Relaxed structures from a DFT study of interstitial Cr in Sb2Te3 (R-3m)

They can include metastable forms and reference structures, such as a clean host or a free molecule. Learned potentials proposed many of the starting structures, and made any amorphous part.

A periodic cell (CrSb20Te30, charge +4, atomic moments summing to 2 μB), relaxed in r2SCAN+rVV10:
51
Lattice="10.7161 -3.7122 0 -4.2864 2.4748 -10.3073 0 14.8487 0" pbc="T T T"
Te 2.174 6.196 -10.284
Te 4.285 9.901 -10.305
Te 0.001 9.883 -10.237
Te 2.129 13.644 -10.221
Sb 6.438 8.656 -8.507
Sb 2.062 8.717 -8.36
Sb -2.083 16.1 -8.397
Sb 6.424 1.147 -8.329
Sb 2.161 1.273 -8.258
Sb 4.308 4.858 -8.323
Sb 0.018 4.979 -8.301
Sb -2.189 8.546 -8.263
Sb 4.215 12.394 -8.347
Sb 0.045 12.49 -8.304
Te 6.415 11.06 -6.67
Te 4.272 0.003 -6.615
Te 6.405 3.632 -6.626
Te -2.126 3.689 -6.649
Te 2.151 3.767 -6.599
Te -0.02 7.448 -6.598
Te 4.339 7.458 -6.633
Te -2.224 11.165 -6.627
Te 2.073 11.201 -6.62
Te -0.023 14.908 -6.601
Cr 6.421 8.652 -5.16
Te 6.449 -1.158 -3.695
Te -0.003 2.422 -3.719
Te 4.271 2.5 -3.664
Te 8.586 2.478 -3.69
Te 2.164 6.13 -3.709
Te 0.073 9.833 -3.687
Te 8.519 9.849 -3.685
Te 4.364 9.869 -3.678
Te 2.165 13.584 -3.71
Te 6.446 6.265 -3.635
Sb 8.552 -2.402 -2.036
Sb 2.132 1.205 -2.008
Sb 6.442 1.332 -1.98
Sb -0.016 4.911 -2.041
Sb 8.657 4.931 -1.957
Sb 2.11 8.549 -2.012
Sb 4.335 12.49 -2.045
Sb 4.226 4.939 -1.922
Sb 0.092 12.32 -1.932
Sb 6.419 8.669 -1.792
Te 0.019 7.39 -0.086
Te 2.146 11.151 -0.07
Te 4.294 -0.004 -0.001
Te 8.571 -0.005 -0.006
Te 2.134 3.715 -0.003
Te 10.684 11.125 -0.028

A periodic cell (CrSb20Te30, charge +4, atomic moments summing to 3.3 μB), relaxed in r2SCAN+rVV10:
51
Lattice="10.7161 -3.7122 0 -4.2864 2.4748 -10.3073 0 14.8487 0" pbc="T T T"
Te 0.006 2.489 -10.3
Te 2.16 6.227 -10.295
Te -0.013 9.927 -10.274
Te 2.14 13.671 -10.237
Sb 6.434 8.66 -8.496
Sb 2.08 8.726 -8.351
Sb -2.078 16.106 -8.387
Sb 6.407 1.167 -8.33
Sb 2.153 1.283 -8.267
Sb 4.286 4.906 -8.309
Sb 0.006 4.986 -8.311
Sb -2.189 8.584 -8.269
Sb 4.197 12.393 -8.347
Sb 0.026 12.472 -8.329
Te 6.426 11.071 -6.67
Te 4.271 0.018 -6.61
Te -2.136 3.71 -6.644
Te 6.404 3.67 -6.625
Te 2.142 3.781 -6.595
Te -0.021 7.476 -6.6
Te 4.298 7.467 -6.633
Te -2.188 11.178 -6.648
Te 2.096 11.198 -6.609
Te -0.01 14.915 -6.605
Cr 6.432 8.681 -5.167
Te 6.458 -1.159 -3.695
Te 0.002 2.441 -3.726
Te 4.28 2.511 -3.679
Te 8.589 2.494 -3.719
Te 2.157 6.155 -3.721
Te 6.44 6.291 -3.657
Te 0.044 9.874 -3.72
Te 4.336 9.891 -3.678
Te 8.562 9.899 -3.694
Te 2.165 13.603 -3.726
Sb -0.006 4.942 -2.06
Sb 4.329 12.492 -2.053
Sb 8.579 -2.385 -2.001
Sb 2.137 1.241 -2.006
Sb 6.455 1.343 -2.002
Sb 8.662 4.964 -1.976
Sb 2.114 8.6 -2.008
Sb 0.064 12.352 -1.991
Sb 4.228 4.963 -1.942
Sb 6.428 8.702 -1.837
Te 0.004 7.406 -0.091
Te 2.151 11.147 -0.052
Te 8.575 0.019 -0.011
Te 2.14 3.734 -0.029
Te 8.576 7.442 -0.011
Te -0.015 14.847 -0.035

A periodic cell (CrSb20Te30, charge +2, atomic moments summing to 3.3 μB), relaxed in r2SCAN+rVV10:
51
Lattice="10.7161 -3.7122 0 -4.2864 2.4748 -10.3073 0 14.8487 0" pbc="T T T"
Te -0.008 2.478 -10.292
Te 2.151 6.203 -10.291
Te -0.006 9.904 -10.267
Te 4.288 9.902 -10.301
Te 2.155 13.633 -10.246
Sb 6.437 8.653 -8.464
Sb 4.319 4.881 -8.362
Sb -2.089 16.095 -8.363
Sb 6.436 1.171 -8.343
Sb 2.152 1.255 -8.286
Sb 0.033 4.946 -8.341
Sb -2.157 8.561 -8.314
Sb 2.096 8.708 -8.343
Sb 0.025 12.439 -8.329
Sb 4.212 12.392 -8.346
Te -2.177 11.14 -6.672
Te 4.266 0.025 -6.622
Te -2.149 3.702 -6.644
Te 6.417 3.673 -6.645
Te 2.141 3.753 -6.634
Te -0.02 7.448 -6.625
Te 4.311 7.436 -6.643
Te 6.409 11.08 -6.648
Te 2.098 11.171 -6.625
Te -0.019 14.897 -6.609
Cr 6.422 8.651 -5.164
Te 6.438 -1.194 -3.678
Te 0 2.44 -3.685
Te 4.288 2.49 -3.675
Te 8.59 2.463 -3.683
Te 2.158 6.147 -3.702
Te 0.052 9.864 -3.678
Te 8.552 9.866 -3.676
Te 2.164 13.581 -3.684
Te 6.457 6.252 -3.649
Te 4.325 9.888 -3.634
Sb 8.539 -2.425 -1.996
Sb 2.112 1.236 -1.976
Sb 6.425 1.308 -1.968
Sb -0.012 4.927 -2.009
Sb 4.229 4.942 -1.965
Sb 8.66 4.926 -1.954
Sb 2.132 8.599 -1.98
Sb 0.053 12.325 -1.951
Sb 4.301 12.465 -1.998
Sb 6.428 8.666 -1.821
Te -0.003 7.407 -0.057
Te 8.568 -0.003 -0.009
Te 2.147 3.713 -0.025
Te 2.159 11.13 -0.041
Te -0.009 14.835 -0.022

A periodic cell (CrSb20Te30, atomic moments summing to 2.3 μB), relaxed in r2SCAN+rVV10:
51
Lattice="10.7161 -3.7122 0 -4.2864 2.4748 -10.3073 0 14.8487 0" pbc="T T T"
Te -0.031 2.48 -10.289
Te 2.156 6.197 -10.294
Te 0.032 9.905 -10.259
Te 4.315 9.891 -10.281
Te 2.154 13.614 -10.275
Sb 6.43 1.162 -8.371
Sb 0.047 4.928 -8.366
Sb 4.315 4.862 -8.359
Sb -2.133 8.56 -8.359
Sb 2.081 8.705 -8.357
Sb -0.002 12.43 -8.359
Sb -2.141 16.102 -8.353
Sb 2.131 1.23 -8.325
Sb 4.239 12.358 -8.332
Sb 6.408 8.594 -8.18
Te 4.247 0.029 -6.656
Te -2.139 3.709 -6.673
Te 6.436 3.675 -6.662
Te 2.11 11.155 -6.654
Te 2.139 3.75 -6.645
Te -0.009 7.454 -6.65
Te -2.075 11.061 -6.62
Te -0.035 14.891 -6.615
Te 4.3 7.391 -6.549
Te 6.37 11.312 -6.465
Cr 6.425 8.737 -5.28
Te 8.506 9.882 -3.753
Te 6.405 -1.174 -3.695
Te -0.005 2.422 -3.716
Te 4.281 2.491 -3.676
Te 8.592 2.482 -3.66
Te 2.159 6.147 -3.689
Te 6.479 6.247 -3.721
Te 2.16 13.54 -3.678
Te 0.058 9.87 -3.647
Te 4.289 9.915 -3.64
Sb 8.525 -2.412 -2.076
Sb 2.07 1.229 -1.999
Sb 6.414 1.294 -1.964
Sb 4.27 4.943 -1.996
Sb -0.016 4.997 -1.962
Sb 8.649 4.954 -1.961
Sb 2.196 8.603 -1.935
Sb 6.517 8.651 -1.883
Sb 0.091 12.301 -1.946
Sb 4.27 12.397 -1.926
Te 8.564 -0.003 -0.01
Te 2.158 3.702 -0.048
Te -0.003 7.417 -0.04
Te 2.119 11.122 -0.047
Te 10.696 11.135 -0.04

A periodic cell (CrSb20Te30, atomic moments summing to 3.4 μB), relaxed in r2SCAN+rVV10:
51
Lattice="10.7161 -3.7122 0 -4.2864 2.4748 -10.3073 0 14.8487 0" pbc="T T T"
Te 2.147 6.203 -10.301
Te -0.002 9.898 -10.274
Te 4.29 9.898 -10.305
Te 2.143 13.638 -10.279
Sb 4.302 4.891 -8.354
Sb 6.44 8.658 -8.436
Sb 4.258 12.382 -8.351
Sb -2.097 16.101 -8.387
Sb 2.155 1.246 -8.302
Sb 6.436 1.185 -8.348
Sb 0.018 4.953 -8.338
Sb -2.169 8.581 -8.339
Sb 2.107 8.704 -8.34
Sb 0.035 12.428 -8.346
Te -2.156 3.707 -6.654
Te -2.173 11.146 -6.666
Te 6.414 11.147 -6.664
Te 4.276 0.003 -6.637
Te 2.136 3.736 -6.636
Te 6.409 3.682 -6.647
Te -0.029 7.437 -6.637
Te 4.289 7.427 -6.64
Te 2.102 11.166 -6.632
Te -0.015 14.878 -6.631
Cr 6.428 8.668 -5.18
Te 6.448 -1.211 -3.668
Te 0.007 2.452 -3.675
Te 4.299 2.479 -3.665
Te 8.584 2.474 -3.672
Te 2.158 6.159 -3.674
Te 0.048 9.865 -3.672
Te 8.57 9.884 -3.673
Te 2.175 13.593 -3.674
Te 6.448 6.193 -3.64
Te 4.331 9.88 -3.642
Sb 8.558 -2.42 -1.97
Sb 2.126 1.232 -1.972
Sb 6.425 1.291 -1.968
Sb -0.014 4.94 -1.997
Sb 8.596 4.942 -1.959
Sb 2.113 8.605 -1.959
Sb 0.04 12.328 -1.968
Sb 4.309 12.452 -1.975
Sb 4.244 4.933 -1.937
Sb 6.422 8.67 -1.86
Te 4.292 0.009 -0.002
Te 8.572 -0.003 -0.004
Te 2.14 3.7 -0.006
Te 0.002 7.398 -0.026
Te 2.151 11.133 -0.032
Te -0.004 14.83 -0.012

A periodic cell (CrSb20Te30, charge -2), relaxed in r2SCAN+rVV10:
51
Lattice="10.7161 -3.7122 0 -4.2864 2.4748 -10.3073 0 14.8487 0" pbc="T T T"
Te 2.251 6.264 -10.27
Cr 4.321 7.477 -8.762
Sb 2.158 1.24 -8.376
Sb 6.453 1.206 -8.392
Sb 0.056 4.924 -8.369
Sb 4.37 4.901 -8.366
Sb 4.298 12.323 -8.353
Sb -2.158 16.065 -8.42
Sb -2.178 8.618 -8.295
Sb 6.566 8.604 -8.296
Sb 0.02 12.38 -8.251
Sb 2.056 8.691 -8.058
Te 4.29 -0.004 -6.721
Te -2.14 3.676 -6.729
Te 2.159 3.735 -6.653
Te -0.061 14.892 -6.661
Te 6.473 3.685 -6.58
Te -0.134 7.268 -6.568
Te 6.413 11.193 -6.641
Te -2.107 11.072 -6.543
Te 2.135 11.434 -6.478
Te 4.001 7.718 -6.262
Te 8.645 2.396 -3.815
Te 6.377 6.176 -3.819
Te 0.033 9.87 -3.841
Te 6.462 -1.188 -3.71
Te 0.034 2.493 -3.675
Te 4.328 2.458 -3.679
Te 2.204 6.109 -3.702
Te 8.546 9.8 -3.71
Te 2.137 13.649 -3.68
Te 4.288 9.936 -3.623
Sb 8.595 4.931 -2.293
Sb 8.505 -2.439 -2.002
Sb 2.125 1.224 -1.967
Sb 6.468 1.242 -2.033
Sb 0.021 4.954 -2.003
Sb 4.32 4.966 -1.985
Sb 2.224 8.659 -1.971
Sb -0.058 12.321 -2.03
Sb 6.45 8.618 -1.94
Sb 4.206 12.39 -1.9
Te 8.584 -0.112 -0.089
Te 8.551 7.295 -0.056
Te 4.25 7.443 -0.059
Te 2.168 11.133 -0.101
Te 4.314 0.03 -0.03
Te 2.148 3.737 -0.016
Te 10.632 3.768 -0.028
Te 6.422 11.121 -0.036
Te 10.689 11.097 -0.043

A periodic cell (CrSb20Te30, charge -2, atomic moments summing to 3.4 μB), relaxed in r2SCAN+rVV10:
51
Lattice="10.7161 -3.7122 0 -4.2864 2.4748 -10.3073 0 14.8487 0" pbc="T T T"
Te -0.023 2.475 -10.3
Te 2.158 6.207 -10.288
Te 0.03 9.904 -10.274
Te 4.303 9.894 -10.291
Te 2.156 13.622 -10.296
Sb 6.433 1.183 -8.384
Sb 0.026 4.936 -8.359
Sb 4.304 4.854 -8.353
Sb -2.13 8.584 -8.392
Sb 0.018 12.442 -8.405
Sb -2.144 16.105 -8.354
Sb 2.143 1.222 -8.335
Sb 6.42 8.607 -8.267
Sb 2.087 8.721 -8.334
Sb 4.263 12.373 -8.349
Te 4.263 0.016 -6.662
Te -2.142 3.714 -6.671
Te 6.449 3.663 -6.678
Te -0.035 7.447 -6.657
Te -2.128 11.115 -6.659
Te 2.1 11.164 -6.654
Te 2.135 3.726 -6.646
Te 4.308 7.379 -6.59
Te -0.017 14.876 -6.635
Te 6.382 11.307 -6.528
Cr 6.412 8.735 -5.276
Te 6.421 -1.173 -3.654
Te 0.012 2.437 -3.695
Te 4.295 2.485 -3.658
Te 2.148 6.166 -3.652
Te 6.472 6.195 -3.687
Te 4.319 9.867 -3.661
Te 8.52 9.889 -3.741
Te 2.18 13.549 -3.66
Te 8.587 2.483 -3.633
Te 0.051 9.863 -3.643
Sb 8.561 -2.4 -2.027
Sb 2.101 1.23 -1.984
Sb 4.278 4.93 -1.955
Sb 0.051 12.3 -1.964
Sb 6.421 1.276 -1.936
Sb -0.011 4.989 -1.95
Sb 8.598 4.959 -1.936
Sb 2.147 8.608 -1.91
Sb 6.47 8.673 -1.925
Sb 4.269 12.409 -1.918
Te 8.572 -0.013 -0.012
Te 2.161 3.685 -0.027
Te 0.003 7.407 -0.011
Te 2.117 11.134 -0.034
Te 10.702 11.116 -0.026

A periodic cell (CrSb20Te30, charge -1, atomic moments summing to 2.9 μB), relaxed in r2SCAN+rVV10:
51
Lattice="10.7161 -3.7122 0 -4.2864 2.4748 -10.3073 0 14.8487 0" pbc="T T T"
Te -0.021 2.481 -10.301
Te 2.163 6.199 -10.29
Te 0.029 9.909 -10.266
Te 4.304 9.896 -10.291
Te 2.153 13.616 -10.305
Sb 6.427 1.182 -8.385
Sb -2.136 8.573 -8.39
Sb 0.019 12.444 -8.386
Sb -2.143 16.11 -8.366
Sb 2.132 1.226 -8.349
Sb 0.02 4.945 -8.345
Sb 4.309 4.857 -8.343
Sb 2.089 8.72 -8.339
Sb 4.267 12.368 -8.324
Sb 6.414 8.605 -8.231
Te 4.265 0.019 -6.662
Te -2.143 3.707 -6.675
Te 6.449 3.664 -6.667
Te 2.143 3.719 -6.649
Te -0.025 7.447 -6.637
Te 4.298 7.372 -6.571
Te -2.125 11.107 -6.647
Te 2.106 11.154 -6.64
Te -0.019 14.89 -6.632
Te 6.394 11.342 -6.491
Cr 6.407 8.744 -5.288
Te 6.419 -1.175 -3.677
Te 0.007 2.438 -3.705
Te 4.295 2.493 -3.659
Te 2.158 6.157 -3.659
Te 6.461 6.178 -3.699
Te 0.045 9.87 -3.657
Te 4.314 9.876 -3.661
Te 8.526 9.893 -3.748
Te 2.174 13.547 -3.682
Te 8.582 2.487 -3.637
Sb 8.554 -2.413 -2.058
Sb 2.098 1.217 -2.011
Sb 0.058 12.292 -1.952
Sb 6.422 1.274 -1.944
Sb 4.278 4.925 -1.945
Sb -0.008 5.004 -1.939
Sb 8.597 4.965 -1.95
Sb 2.148 8.601 -1.923
Sb 6.476 8.671 -1.928
Sb 4.272 12.409 -1.919
Te 8.572 -0.009 -0.011
Te 2.157 3.684 -0.026
Te 0.011 7.404 -0.008
Te 2.125 11.127 -0.039
Te 10.695 11.12 -0.032

A periodic cell (CrSb20Te30, charge -1, atomic moments summing to 3.9 μB), relaxed in r2SCAN+rVV10:
51
Lattice="10.7161 -3.7122 0 -4.2864 2.4748 -10.3073 0 14.8487 0" pbc="T T T"
Te 2.148 6.21 -10.298
Te -0.004 9.891 -10.278
Te 4.291 9.898 -10.303
Te 2.143 13.65 -10.277
Sb 6.438 1.188 -8.355
Sb 4.296 4.889 -8.372
Sb 0.023 4.952 -8.352
Sb 6.445 8.655 -8.436
Sb 0.038 12.428 -8.358
Sb 4.26 12.385 -8.366
Sb -2.101 16.1 -8.38
Sb 2.156 1.248 -8.293
Sb -2.165 8.586 -8.335
Sb 2.11 8.702 -8.335
Te -2.158 3.714 -6.657
Te 6.403 3.674 -6.658
Te -2.176 11.148 -6.665
Te 6.402 11.144 -6.67
Te 4.271 0.002 -6.644
Te 2.13 3.742 -6.637
Te -0.032 7.43 -6.648
Te 4.29 7.425 -6.646
Te 2.099 11.174 -6.642
Te -0.02 14.87 -6.635
Cr 6.427 8.668 -5.184
Te 6.456 -1.2 -3.659
Te 0.013 2.447 -3.674
Te 4.3 2.471 -3.665
Te 8.591 2.476 -3.663
Te 2.159 6.166 -3.668
Te 0.054 9.857 -3.663
Te 8.564 9.882 -3.669
Te 2.179 13.599 -3.664
Te 6.457 6.204 -3.634
Te 4.333 9.872 -3.639
Sb 8.565 -2.42 -1.962
Sb 2.122 1.234 -1.958
Sb 6.425 1.287 -1.963
Sb -0.016 4.936 -1.996
Sb 4.246 4.934 -1.951
Sb 0.037 12.329 -1.978
Sb 4.306 12.445 -1.979
Sb 8.598 4.941 -1.946
Sb 2.112 8.604 -1.945
Sb 6.417 8.674 -1.847
Te 4.288 0.007 -0.003
Te 8.569 -0.006 -0.007
Te 2.145 3.702 -0.004
Te 0.001 7.394 -0.024
Te 2.153 11.139 -0.032
Te -0.003 14.825 -0.017

A periodic cell (CrSb20Te30, charge +1, atomic moments summing to 3.9 μB), relaxed in r2SCAN+rVV10:
51
Lattice="10.7161 -3.7122 0 -4.2864 2.4748 -10.3073 0 14.8487 0" pbc="T T T"
Te 2.15 6.203 -10.299
Te -0.008 9.9 -10.276
Te 2.144 13.634 -10.282
Sb 6.443 8.655 -8.451
Sb 0.031 12.432 -8.351
Sb -2.103 16.104 -8.374
Sb 2.153 1.246 -8.304
Sb 6.437 1.182 -8.338
Sb 4.304 4.888 -8.344
Sb 0.018 4.955 -8.339
Sb -2.165 8.576 -8.331
Sb 2.109 8.707 -8.339
Sb 4.254 12.385 -8.345
Te -2.176 11.148 -6.66
Te 6.42 11.136 -6.66
Te 4.278 0.004 -6.627
Te -2.151 3.708 -6.638
Te 2.138 3.735 -6.629
Te 6.415 3.684 -6.635
Te -0.026 7.44 -6.628
Te 4.296 7.433 -6.642
Te 2.107 11.164 -6.626
Te -0.013 14.883 -6.627
Cr 6.432 8.657 -5.16
Te 6.447 -1.21 -3.677
Te 0.007 2.452 -3.684
Te 4.296 2.477 -3.671
Te 8.582 2.471 -3.684
Te 2.157 6.152 -3.682
Te 6.441 6.185 -3.65
Te 0.038 9.87 -3.683
Te 4.325 9.883 -3.654
Te 8.564 9.888 -3.67
Te 2.171 13.595 -3.685
Sb 8.558 -2.411 -1.969
Sb 2.125 1.23 -1.972
Sb 6.425 1.292 -1.969
Sb -0.01 4.94 -2.005
Sb 8.607 4.938 -1.965
Sb 2.115 8.604 -1.962
Sb 0.036 12.33 -1.97
Sb 4.309 12.457 -1.982
Sb 4.246 4.929 -1.938
Sb 6.418 8.666 -1.86
Te 4.292 0.008 -0.001
Te 8.574 0 -0.002
Te 2.139 3.701 -0.003
Te 0.003 7.401 -0.03
Te 8.574 7.424 -0.002
Te 2.154 11.134 -0.033
Te -0.005 14.833 -0.011

A periodic cell (CrSb20Te30, charge +3, atomic moments summing to 2.6 μB), relaxed in r2SCAN+rVV10:
51
Lattice="10.7161 -3.7122 0 -4.2864 2.4748 -10.3073 0 14.8487 0" pbc="T T T"
Te 0.007 2.475 -10.293
Te 2.162 6.211 -10.286
Te -0.019 9.91 -10.26
Te 2.14 13.649 -10.233
Sb 6.435 8.643 -8.49
Sb -2.085 16.088 -8.388
Sb 6.42 1.151 -8.334
Sb 2.16 1.265 -8.269
Sb 4.301 4.872 -8.332
Sb 0.019 4.968 -8.324
Sb -2.171 8.567 -8.281
Sb 2.085 8.714 -8.339
Sb 4.204 12.379 -8.346
Sb 0.029 12.461 -8.317
Te -2.135 3.689 -6.652
Te 6.416 11.051 -6.669
Te -2.199 11.155 -6.654
Te 4.271 0 -6.611
Te 6.407 3.653 -6.636
Te 2.145 3.759 -6.611
Te 4.313 7.444 -6.643
Te -0.019 7.452 -6.601
Te 2.103 11.177 -6.607
Te -0.014 14.907 -6.605
Cr 6.427 8.654 -5.16
Te 6.452 -1.178 -3.677
Te 0 2.429 -3.704
Te 4.279 2.498 -3.66
Te 8.59 2.475 -3.697
Te 2.158 6.129 -3.705
Te 0.044 9.858 -3.7
Te 4.346 9.878 -3.656
Te 8.546 9.867 -3.674
Te 2.167 13.586 -3.706
Te 6.444 6.269 -3.639
Sb 8.558 -2.405 -1.997
Sb 2.125 1.221 -1.984
Sb 6.442 1.326 -1.977
Sb -0.018 4.919 -2.036
Sb 8.661 4.944 -1.963
Sb 2.121 8.574 -1.999
Sb 0.063 12.324 -1.968
Sb 4.315 12.468 -2.025
Sb 4.228 4.946 -1.928
Sb 6.423 8.679 -1.817
Te 0.006 7.386 -0.077
Te 2.167 11.125 -0.05
Te 8.572 -0.001 -0.004
Te 2.138 3.714 -0.017
Te 8.574 7.424 -0.001
Te 10.698 11.112 -0.027

A periodic cell (CrSb38Te57, charge +2, atomic moments summing to 3.3 μB), relaxed in r2SCAN+rVV10:
96
Lattice="-4.2864 9.8991 -10.3073 -15.0026 3.7122 0 -4.2864 12.3739 10.3073" pbc="T T T"
Te -4.289 9.899 -10.292
Sb -12.874 12.339 -8.331
Sb -17.166 12.363 -8.339
Sb -8.568 12.376 -8.291
Te -17.131 14.841 -6.672
Te -12.86 14.824 -6.664
Te -8.588 14.859 -6.663
Te -4.278 7.408 -6.641
Te -15.004 11.137 -6.647
Te -10.712 11.138 -6.633
Te -6.406 11.143 -6.635
Te -10.735 6.175 -3.663
Te -6.43 6.179 -3.662
Te -12.862 9.907 -3.66
Te -8.575 9.892 -3.674
Te -4.281 9.891 -3.67
Te -6.434 13.619 -3.667
Te -17.145 9.896 -3.65
Te -15.014 13.63 -3.644
Te -10.712 13.632 -3.648
Te -17.158 17.319 -3.647
Te -8.548 17.321 -3.629
Te -12.852 17.421 -3.624
Sb -12.858 4.949 -1.955
Sb -8.574 4.938 -2.006
Sb -4.27 4.979 -1.964
Sb -14.979 8.669 -1.961
Sb -10.719 8.658 -2.001
Sb -6.426 8.653 -1.998
Sb -17.155 12.358 -1.971
Sb -12.86 12.4 -1.999
Sb -8.57 12.37 -1.998
Sb -19.304 16.081 -2.007
Sb -15.058 16.101 -1.955
Sb -6.424 16.085 -1.955
Sb -10.622 16.098 -1.926
Sb -17.163 19.775 -1.934
Sb -8.527 19.794 -1.922
Sb -12.826 19.813 -1.752
Te -10.713 3.697 0.006
Te -6.427 3.705 0.004
Te -2.141 3.718 0.001
Te -12.854 7.419 -0.006
Te -8.575 7.39 -0.042
Te -4.295 7.436 -0.002
Te -15.001 11.14 0.004
Te -10.74 11.141 -0.037
Te -6.42 11.141 -0.023
Te -12.845 14.849 0.026
Te -8.58 14.838 -0.016
Te -17.153 14.867 -0.005
Te -19.274 18.539 0.017
Te -15.01 18.549 0.035
Te -10.691 18.551 0.049
Te -21.431 22.263 0.009
Te -17.137 22.258 0.012
Te -12.855 22.3 0.051
Sb -8.603 9.879 1.761
Sb -10.717 6.126 1.932
Sb -6.484 6.13 1.944
Sb -12.903 9.896 1.928
Sb -4.26 9.921 1.941
Sb -10.805 13.591 1.938
Sb -15 6.18 1.963
Sb -17.165 9.901 1.962
Sb -15.002 13.605 1.967
Sb -6.366 13.589 1.966
Sb -17.129 17.322 2.022
Sb -12.859 17.321 2.009
Sb -8.568 17.288 2.009
Sb -19.275 21.047 1.981
Sb -15.003 21.04 2.008
Sb -10.71 21.034 2.012
Te -15.002 8.668 3.633
Te -10.692 8.661 3.616
Te -6.489 8.695 3.626
Te -8.57 12.275 3.635
Te -17.148 12.383 3.645
Te -12.878 12.366 3.641
Te -19.273 16.081 3.664
Te -14.994 16.071 3.68
Te -10.718 16.057 3.658
Te -6.412 16.061 3.653
Te -17.146 19.801 3.681
Te -12.852 19.803 3.683
Cr -8.57 9.895 5.15
Te -14.996 11.121 6.67
Te -10.652 11.096 6.681
Te -6.448 11.132 6.697
Te -17.143 14.835 6.682
Te -12.842 14.829 6.67
Te -8.569 14.866 6.676
Te -19.299 18.561 6.681
Sb -14.979 13.6 8.353
Sb -10.66 13.656 8.369
Sb -6.425 13.662 8.383

A periodic cell (CrSb38Te57, charge +3, atomic moments summing to 2.7 μB), relaxed in r2SCAN+rVV10:
96
Lattice="-4.2864 9.8991 -10.3073 -15.0026 3.7122 0 -4.2864 12.3739 10.3073" pbc="T T T"
Te -4.297 9.894 -10.299
Sb -12.881 12.329 -8.343
Sb -17.179 12.359 -8.342
Sb -8.577 12.377 -8.287
Te -15.008 11.131 -6.656
Te -17.134 14.842 -6.676
Te -12.863 14.817 -6.676
Te -8.597 14.866 -6.669
Te -4.276 7.403 -6.635
Te -10.709 11.135 -6.632
Te -6.399 11.151 -6.64
Te -10.744 6.171 -3.67
Te -6.436 6.186 -3.672
Te -12.869 9.913 -3.674
Te -8.579 9.892 -3.69
Te -4.276 9.895 -3.678
Te -10.717 13.633 -3.656
Te -6.43 13.628 -3.678
Te -17.159 17.318 -3.656
Te -17.145 9.906 -3.65
Te -15.018 13.636 -3.645
Te -8.543 17.309 -3.634
Te -12.847 17.446 -3.612
Sb -8.568 4.938 -2.021
Sb -12.866 4.963 -1.952
Sb -4.267 4.994 -1.959
Sb -14.973 8.674 -1.968
Sb -10.724 8.659 -2.021
Sb -6.438 8.655 -2.01
Sb -17.176 12.371 -1.982
Sb -12.862 12.406 -2.014
Sb -8.578 12.375 -2.014
Sb -19.31 16.084 -2.011
Sb -15.07 16.111 -1.973
Sb -6.421 16.072 -1.95
Sb -10.6 16.096 -1.912
Sb -17.162 19.752 -1.929
Sb -8.5 19.763 -1.93
Sb -12.826 19.805 -1.717
Te -8.576 7.388 -0.059
Te -10.744 11.149 -0.056
Te -10.712 3.716 0.024
Te -6.43 3.708 -0.002
Te -2.147 3.703 -0.028
Te -12.85 7.431 -0.01
Te -4.295 7.445 -0.002
Te -14.991 11.132 0.014
Te -6.418 11.154 -0.035
Te -8.576 14.837 -0.026
Te -17.164 14.873 -0.009
Te -12.854 14.852 0.026
Te -19.271 18.536 0.012
Te -15.016 18.539 0.041
Te -21.449 22.276 -0.015
Te -17.139 22.251 0.005
Te -10.692 18.545 0.055
Te -12.857 22.306 0.058
Sb -8.61 9.887 1.717
Sb -10.716 6.098 1.921
Sb -6.506 6.127 1.937
Sb -14.994 6.174 1.948
Sb -12.936 9.933 1.928
Sb -4.267 9.94 1.93
Sb -10.833 13.595 1.915
Sb -17.179 9.907 1.961
Sb -15.01 13.622 1.952
Sb -6.36 13.582 1.977
Sb -17.127 17.322 2.017
Sb -12.854 17.319 2.015
Sb -8.571 17.284 2.012
Sb -19.261 21.038 1.982
Sb -14.995 21.043 2.011
Sb -10.706 21.035 2.02
Te -15.006 8.67 3.622
Te -10.629 8.706 3.626
Te -6.521 8.71 3.616
Te -8.583 12.251 3.613
Te -17.169 12.374 3.623
Te -12.892 12.384 3.636
Te -6.416 16.06 3.649
Te -19.275 16.083 3.663
Te -15.002 16.064 3.681
Te -10.716 16.057 3.655
Te -17.158 19.804 3.679
Te -12.852 19.806 3.689
Cr -8.573 9.895 5.147
Te -14.976 11.13 6.685
Te -10.626 11.079 6.688
Te -6.523 11.086 6.68
Te -17.143 14.836 6.685
Te -12.838 14.823 6.669
Te -8.572 14.881 6.677
Te -19.304 18.564 6.674
Sb -14.97 13.595 8.347
Sb -10.638 13.663 8.369
Sb -6.433 13.696 8.383
